Crystal record: Mg3TiPd4 (P4/mmm)

This crystal was built from Mg3HfPd4 (P4/mmm) by replacing Hf by Ti.

How was it computed?
Our DFT code relaxed the cell in r2SCAN, with our DFT code's soft PAW datasets, plane waves to 500 eV, Gaussian smearing of 0.1 eV. A copy was also relaxed with the hybrid HSE06 (our DFT code), PBEsol (our DFT code) and the machine-learned potential PET-OMat-S.

Computing times, on virtual CPUs of a shared AMD EPYC server
Method | k-points | One run
r2SCAN (our DFT code) | 11×11×3 | 37 s on 1 CPU
r2SCAN (GPAW) | 11×11×3 | not given
PBEsol (our DFT code) | 11×11×3 | 23 s on 1 CPU
TPSS (VASP) | 11×11×3 | not given
mBEEF (VASP) | 11×11×3 | not given
HSEsol (our DFT code) | 9×9×3 | 37 s on 4 CPUs
HSE06 (our DFT code) | 9×9×3 | 37 s on 6 CPUs
PET-OMat-S | n/a | under 1 s on 1 CPU
One run is the wall time to compute the 8-atom cell from scratch, at fixed geometry with those k-points, plus any analysis of its bands, orbitals and charges, which differs between methods.

HSE06 tends to make a metal's bands too wide and its moments too large, so a GGA is often nearer to measurement. The density of states is a broadened average over interpolated bands, and can be 20% or more from the value at the Fermi level itself.

Where are the atoms?
The crystal is tetragonal (P4/mmm). Its primitive cell in fractional coordinates:
a, b, c = 3.114, 3.114, 13.082 Å; α, β, γ = 90°, 90°, 90°
Mg 0 0 0
Mg 0 0 0.2502
Mg 0 0 0.7498
Pd 0.5 0.5 0.1254
Pd 0.5 0.5 0.8746
Pd 0.5 0.5 0.3839
Pd 0.5 0.5 0.6161
Ti 0 0 0.5

What is known of its stability?
At 0 K, PBEsol finds an imaginary vibration in a supercell of 256 atoms, which may only come from too few k-points.

What does the calculation predict?
Property | Method and value
Formation energy (eV/atom) | r2SCAN gives −0.677, HSE06 gives −0.805, PBEsol gives −0.660, PET-OMat-S gives −0.680
Volume per atom (Å³) | r2SCAN gives 15.86, HSE06 gives 15.99, PBEsol gives 15.60, PET-OMat-S gives 16.22
Bulk modulus (GPa) | PBEsol gives 100, PET-OMat-S gives 96
Density of states at E_F (states/eV per atom) | r2SCAN gives 0.52, HSE06 gives 0.36, PBEsol gives 0.59
Highest phonon at Γ (cm⁻¹) | PBEsol gives 296, PET-OMat-S gives 278

It has no band gap in r2SCAN. It has none in HSEsol or HSE06 either. With 15×15×4 k-points in place of 11×11×3, r2SCAN gives a density of states at E_F of 0.60 states/eV per atom.